IrCuAl2 (P4/mmm)

The starting structure is that of AlCu (Pm-3m), with 1/2 of the Cu replaced by Ir in one ordered arrangement.

How was it computed?
We optimised the atoms and lattice with plane-wave PBEsol in VASP, keeping the symmetry. For comparison we relaxed it with the machine-learned potential PET-MAD-S 1.6, LAK (VASP) and PBE (Quantum ESPRESSO).

Computing times, on virtual CPUs of a shared server
Method | k-points | One run
PBEsol (VASP) | 12×12×6 | not given
PBE (Quantum ESPRESSO) | 12×12×6 | 1.8 min on 1 CPU
LAK (VASP) | 12×12×6 | not given
PET-MAD-S 1.6 | n/a | under 1 s on 1 CPU
One run is the wall time to compute the 4-atom cell from scratch, at fixed geometry with those k-points, plus any analysis of its bands, orbitals and charges, which differs between methods.

The density of states is a broadened average over interpolated bands, and can be 20% or more from the value at the Fermi level itself. The Fermi velocity is from interpolated bands, which at times puts it 10 to 20% too low.

Where are the atoms?
Tetragonal, P4/mmm (No. 123), with a = 2.965 Å, c = 5.979 Å
Al 2g (0, 0, 0.245)
Cu 1c (1/2, 1/2, 0)
Ir 1d (1/2, 1/2, 1/2)

What does the calculation predict?
Property | Method and value
Formation energy (eV/atom) | PBEsol gives −0.583, PET-MAD-S 1.6 gives −0.639, LAK gives −0.647, PBE gives −0.564
Volume per atom (Å³) | PBEsol gives 13.14, PET-MAD-S 1.6 gives 13.24, LAK gives 13.41, PBE gives 13.52
Bulk modulus (GPa) | PBEsol gives 181, PET-MAD-S 1.6 gives 154
Density of states at E_F (states/eV per atom) | PBEsol gives 0.27, LAK gives 0.26, PBE gives 0.28
Shear modulus (GPa) | PBEsol gives 83, PET-MAD-S 1.6 gives 83
Debye temperature from elasticity (K) | PBEsol gives 410, PET-MAD-S 1.6 gives 410
Highest phonon at Γ (cm⁻¹) | PBEsol gives 398, PET-MAD-S 1.6 gives 381
Mean Fermi velocity (10⁵ m/s) | PBEsol gives 7.2, LAK gives 7.0, PBE gives 7.1

It has no band gap in PBEsol.

What has been measured?
A sample of this composition has been made, with a cell that fits Cmme (Meshi et al., 2010).

What is known of its stability?
At 0 K, PBEsol finds no imaginary vibration at the zone centre.